Computed properties of Mn2AuGa (P4/mmm)

The starting structure is that of MnZn (Pm-3m), with Zn replaced by equal parts of Au and Ga in one ordered arrangement.

Method
We optimised the atoms and lattice with plane-wave PBEsol in VASP, keeping the symmetry. For comparison we relaxed it with the machine-learned potential MACE-MPA-0.

Computing times, on virtual CPUs of a shared server
Method | k-points | One run
PBEsol (VASP) | 12×12×4 | 3.5 min on 4 CPUs
MACE-MPA-0 | n/a | under 1 s on 1 CPU
One run is the wall time to compute the 8-atom cell from scratch, at fixed geometry with those k-points, plus any analysis of its bands, orbitals and charges, which differs between methods.

A machine-learned potential finds that this structure, once disturbed, distorts and gains at least 30 meV per atom. The density of states is a broadened average over interpolated bands, and can be 20% or more from the value at the Fermi level itself. The formation energy's elemental references include antiferromagnetic fcc Mn. Bulk Mn2AuGa was computed with one antiparallel order, which can lower its symmetry. At its relaxed geometry under PBEsol, the parallel order ends about 115 meV per magnetic atom higher, and no other order was tried.

Structure
data_Mn2AuGa
_symmetry_space_group_name_H-M 'P4/mmm'
_symmetry_Int_Tables_number 123
_cell_length_a 3.236
_cell_length_b 3.236
_cell_length_c 5.54
_cell_angle_alpha 90
_cell_angle_beta 90
_cell_angle_gamma 90
loop_
_atom_site_label
_atom_site_fract_x
_atom_site_fract_y
_atom_site_fract_z
Mn1 0 0 0.2452
Ga1 0.5 0.5 0
Au1 0.5 0.5 0.5

Properties
Property | Method and value
Formation energy (eV/atom) | PBEsol gives −0.014, MACE-MPA-0 gives −0.054
Volume per atom (Å³) | PBEsol gives 14.51, MACE-MPA-0 gives 15.17
Density of states within 0.4 eV of E_F (states/eV per atom) | PBEsol gives 0.61

It has no band gap in PBEsol, and the states at the Fermi level are mainly Mn d.

Stability
At 0 K, MACE-MPA-0 finds it unstable against strain.